Zr4CO3 (Pm-3m)

Zr4CO3 was modelled from ZrC (Fm-3m) by replacing 75% of the C by O in an ordered pattern.

Structure relaxed by r2SCAN in our DFT code. Relaxed separately: the hybrid HSE06 (our DFT code) and PBEsol (our DFT code).

Computing times, on virtual CPUs of a shared AMD EPYC server
Method | k-points | One run
r2SCAN (our DFT code) | 8×8×8 | 16 s on 1 CPU
r2SCAN (VASP) | 8×8×8 | not given
PBEsol (our DFT code) | 8×8×8 | 11 s on 1 CPU
MS2 (VASP) | 8×8×8 | not given
TM (VASP) | 8×8×8 | not given
HSE06 (our DFT code) | 7×7×7 | 29 s on 4 CPUs
HISS+SOC (our DFT code) | 7×7×7 | 94 s on 12 CPUs
RPA@r2SCAN (VASP) | n/a | not given
One run is the wall time to compute the 8-atom cell from scratch, at fixed geometry with those k-points, plus any analysis of its bands, orbitals and charges, which differs between methods. The RPA's time for a cell covers about twenty starts of its program, on the primitive cell and several k-meshes, which count as one run.

A machine-learned potential finds that this structure, once disturbed, distorts and gains at least 24 meV per atom. The formation energy's elemental references include diamond-cubic C. HSE06 tends to make a metal's bands too wide and its moments too large, so a GGA is often nearer to measurement. The density of states is a broadened average over interpolated bands, and can be 20% or more from the value at the Fermi level itself.

Formation energy (eV/atom): r2SCAN gives −2.200, HSE06 gives −2.071, PBEsol gives −2.154
Volume per atom (Å³): r2SCAN gives 12.23, HSE06 gives 12.03, PBEsol gives 11.93
Bulk modulus (GPa): HSE06 gives 236, PBEsol gives 235
Density of states within 0.4 eV of E_F (states/eV per atom): r2SCAN gives 0.41, HSE06 gives 0.35, PBEsol gives 0.42
Shear modulus (GPa): HSE06 gives 109, PBEsol gives 104
Debye temperature from elasticity (K): HSE06 gives 561, PBEsol gives 547

It has no band gap in r2SCAN, and the states at the Fermi level are mainly Zr d. It has none in HSE06 or HISS+SOC either.

At 0 K, r2SCAN finds it unstable, with imaginary vibration at the zone centre (down to 237i cm⁻¹). The RPA's numerical error is about 5 meV per atom in a crystal with a clear gap and 15 in one without, or at times three times that, so it doesn't resolve smaller differences. In RPA@r2SCAN (VASP), at the r2SCAN geometry, this crystal's formation energy from the elements is −2.177 eV/atom.

data_Zr4CO3
_symmetry_space_group_name_H-M 'Pm-3m'
_symmetry_Int_Tables_number 221
_cell_length_a 4.608
_cell_length_b 4.608
_cell_length_c 4.608
_cell_angle_alpha 90
_cell_angle_beta 90
_cell_angle_gamma 90
loop_
_atom_site_label
_atom_site_fract_x
_atom_site_fract_y
_atom_site_fract_z
C1 0.5 0.5 0.5
O1 0 0 0.5
Zr1 0 0 0
Zr2 0 0.5 0.5